Relaxed structures: In3GaP2As2

Biaxial strain was applied to In3GaP2As2 in the (001) plane. Positive strain is tensile. Indices refer to the conventional cell of the ordered crystal (Cm). The atoms and the rest of the lattice relaxed, so that the only stress is the imposed one.

In3GaP2As2 (Cm), +1.5% biaxial strain in the (001) plane, relaxed in PBEsol (Quantum ESPRESSO):
{"group": "Cm", "cell": {"a": 13.982, "b": 4.216, "c": 7.11, "beta": 100.76}, "sites": [["As", "2a", 0.0582, 0.5, 0.1735], ["As", "2a", 0.3228, 0.5, 0.9382], ["Ga", "2a", 0.0028, 0, 0.993], ["In", "2a", 0.2474, 0, 0.7494], ["In", "2a", 0.251, 0.5, 0.2526], ["In", "2a", 0.4968, 0, 0.5068], ["P", "2a", 0.0604, 0, 0.6982], ["P", "2a", 0.3107, 0, 0.4383]]}

In3GaP2As2 (Cm), +3% biaxial strain in the (001) plane, relaxed in PBEsol (Quantum ESPRESSO):
{"group": "Cm", "cell": {"a": 14.189, "b": 4.278, "c": 7.039, "beta": 101.67}, "sites": [["As", "2a", 0.177, 0, 0.0622], ["As", "2a", 0.4414, 0, 0.8267], ["Ga", "2a", 0.4975, 0.5, 0.007], ["In", "2a", 0.0037, 0.5, 0.4929], ["In", "2a", 0.2493, 0, 0.7468], ["In", "2a", 0.2529, 0.5, 0.2499], ["P", "2a", 0.189, 0.5, 0.5621], ["P", "2a", 0.4393, 0.5, 0.3025]]}

In3GaP2As2 (Cm), +4.5% biaxial strain in the (001) plane, relaxed in PBEsol (Quantum ESPRESSO):
{"group": "Cm", "cell": {"a": 14.397, "b": 4.34, "c": 6.969, "beta": 102.65}, "sites": [["As", "2a", 0.1767, 0, 0.0626], ["As", "2a", 0.4411, 0, 0.8267], ["Ga", "2a", 0.4975, 0.5, 0.0068], ["In", "2a", 0.0042, 0.5, 0.4926], ["In", "2a", 0.2495, 0, 0.7464], ["In", "2a", 0.2531, 0.5, 0.2492], ["P", "2a", 0.1889, 0.5, 0.5626], ["P", "2a", 0.4391, 0.5, 0.303]]}

In3GaP2As2 (Cm), +4.5% biaxial strain in the (001) plane, other dimensions held, relaxed in PBEsol (Quantum ESPRESSO):
{"group": "Cm", "cell": {"a": 14.395, "b": 4.34, "c": 7.195, "beta": 100.35}, "sites": [["As", "2a", 0.1777, 0, 0.0627], ["As", "2a", 0.4413, 0, 0.8268], ["Ga", "2a", 0.4978, 0.5, 0.0075], ["In", "2a", 0.0036, 0.5, 0.4924], ["In", "2a", 0.249, 0, 0.7458], ["In", "2a", 0.2524, 0.5, 0.2497], ["P", "2a", 0.1889, 0.5, 0.5622], ["P", "2a", 0.4393, 0.5, 0.3028]]}
